Relaxed structures: CdS

The amount of Br in CdS was varied, by putting it in place of one S atom in cells of 36, 16 and 8 atoms. In each cell the atoms and the lattice relaxed.

Br substituting for S in CdS (P63mc), 5.56% Br, relaxed in PBE (VASP):
{"group": "R3m", "cell": {"a": 12.688, "c": 20.727}, "sites": [["Br", "3a", 0, 0, 0.8199], ["Cd", "3a", 0, 0, 0.2758], ["Cd", "3a", 0, 0, 0.6108], ["Cd", "3a", 0, 0, 0.9614], ["Cd", "9b", 0.0847, 0.5424, 0.4394], ["Cd", "9b", 0.1094, 0.5547, 0.7791], ["Cd", "9b", 0.1098, 0.2195, 0.4424], ["Cd", "18c", 0.0006, 0.3324, 0.2775], ["S", "3a", 0, 0, 0.1507], ["S", "3a", 0, 0, 0.4863], ["S", "9b", 0.1079, 0.554, 0.6535], ["S", "9b", 0.1106, 0.5553, 0.3178], ["S", "9b", 0.1107, 0.2213, 0.3182], ["S", "18c", 0.0003, 0.331, 0.4861]]}

Br substituting for S in CdS (P63mc), 12.5% Br, relaxed in PBE (VASP):
16
Lattice="-4.2656 0.0045 -6.9944 4.2656 0.0045 -6.9944 4.2656 -7.388 0.0048" pbc="T T T"
S 2.133 -1.257 -11.35
S 4.244 -4.897 -11.343
Cd 2.133 -6.16 -10.491
Cd -0.006 -2.441 -10.474
S 2.133 -6.183 -7.871
Br 6.398 -6.161 -7.879
S -0.023 -2.438 -7.873
S 4.288 -2.438 -7.873
Cd 0.203 -4.794 -6.908
Cd 4.063 -4.794 -6.908
Cd 2.133 -1.483 -6.875
Cd -2.133 -1.237 -6.946
S 4.288 -4.902 -4.349
S 2.133 -1.232 -4.332
Cd 2.133 -6.164 -3.804
Cd 0.006 -2.445 -3.48

Br substituting for S in CdS (P63mc), 25% Br, spin-polarized, relaxed in PBE (VASP):
8
Lattice="4.2294 0 0 -2.1147 3.6627 0 0 0 14.779" pbc="T T T"
S 0 2.442 2.55
Cd 2.115 1.221 3.302
Br 2.115 1.221 6.078
Cd 0 2.442 7.847
S 0 2.442 10.504
Cd 2.115 1.221 11.33
S 2.115 1.221 13.931
Cd 0 2.442 14.718
